Relaxed structures: Sr3HfTi2O9

In Sr3HfTi2O9, one Ti atom in 4 was replaced by Ni, Ga or Bi. All runs used one cell of 30 atoms, in which the atoms and the lattice relaxed.

Ni substituting for Ti in Sr3HfTi2O9 (Cmmm), 1 in 4, relaxed in PBEsol (VASP):
30
Lattice="5.5502 0.0017 3.9687 -5.5502 -0.0017 3.9687 2.7726 -8.3223 0" pbc="T T T"
Hf 0.027 -8.318 1.984
Hf 5.518 -8.295 1.984
O 1.468 -6.861 1.984
O 4.078 -6.848 1.984
Ni 2.772 -5.524 1.984
O 1.422 -4.201 1.984
O 4.119 -4.188 1.984
Ti 0.017 -2.817 1.984
O -1.323 -1.456 1.984
O 1.346 -1.447 1.984
O 2.772 -5.512 3.929
Sr 2.777 -2.894 3.928
Sr -2.778 -8.262 3.971
O -0.004 -8.297 3.968
Sr 2.772 -8.261 3.966
O 5.546 -8.296 3.97
O -2.778 -5.513 4.009
Sr -0.001 -5.473 3.97
Sr 5.549 -5.471 3.967
Sr -2.773 -2.895 4.01
O -0.002 -2.847 3.973
O 5.549 -2.846 3.965
O 1.432 -6.88 5.953
O 4.112 -6.891 5.953
Ti 2.776 -5.52 5.953
O 1.389 -4.162 5.953
O 4.161 -4.176 5.953
Ti -0.012 -2.797 5.953
O -1.364 -1.423 5.953
O 1.339 -1.43 5.953

Ga substituting for Ti in Sr3HfTi2O9 (Cmmm), 1 in 4, spin-polarized, relaxed in PBEsol (VASP):
30
Lattice="5.5946 0.0013 3.9929 -5.5946 -0.0013 3.9929 2.7953 -8.3902 0" pbc="T T T"
Hf 0.016 -8.389 1.996
Hf 5.575 -8.368 1.996
O 1.432 -6.952 1.996
O 4.164 -6.935 1.996
Ga 2.794 -5.57 1.996
O -1.389 -4.196 1.996
O 1.388 -4.18 1.996
Ti 0.023 -2.835 1.996
O -1.351 -1.469 1.996
O 1.342 -1.443 1.996
O -2.799 -5.531 3.948
Sr -2.799 -8.358 3.995
Sr 2.795 -8.357 3.991
Sr -0.002 -5.506 3.994
O 2.796 -5.529 4.038
Sr 5.593 -5.504 3.992
Sr -2.798 -2.887 3.998
O 0.001 -2.851 3.992
Sr 2.796 -2.886 3.988
O 5.595 -2.85 3.994
O -2.799 -0.061 3.994
O 2.796 -0.06 3.992
O 4.144 -6.96 5.989
O 1.441 -6.947 5.989
Ti 2.797 -5.563 5.989
O -1.392 -4.17 5.989
O 1.395 -4.186 5.989
Ti -0.024 -2.821 5.989
O 1.348 -1.453 5.989
O -1.343 -1.431 5.989

Bi substituting for Ti in Sr3HfTi2O9 (Cmmm), 1 in 4, spin-polarized, relaxed in PBEsol (VASP):
30
Lattice="5.6512 -0.01 4.0452 -5.6512 0.01 4.0452 2.8408 -8.6247 0" pbc="T T T"
O 1.764 -7.654 2.023
O 4.703 -6.865 2.023
Bi 2.839 -5.795 2.023
O 1.216 -4.305 2.023
O 4.167 -4.075 2.023
Ti -0.097 -2.888 2.023
O -1.527 -1.612 2.023
O 1.253 -1.376 2.023
O -2.856 -5.54 3.904
Sr 5.636 -5.519 4.021
Sr -2.835 -2.916 3.993
O -0.014 -2.864 4.043
O 5.638 -2.874 4.047
Sr 5.598 -0.294 4.021
O -2.896 -0.101 4.043
O 2.755 -0.111 4.048
Sr -0.015 -5.509 4.069
Sr 2.816 -2.926 4.097
Sr -0.053 -0.284 4.069
O 2.795 -5.55 4.187
O 1.722 -7.313 6.068
O 4.476 -6.939 6.068
Ti 2.895 -5.845 6.068
O 1.3 -4.298 6.068
O 4.192 -4.242 6.068
Ti 0.024 -2.905 6.068
O -1.376 -1.449 6.068
O 1.291 -1.425 6.068
Hf -2.808 -0.028 6.068
Hf 2.791 -0.017 6.068
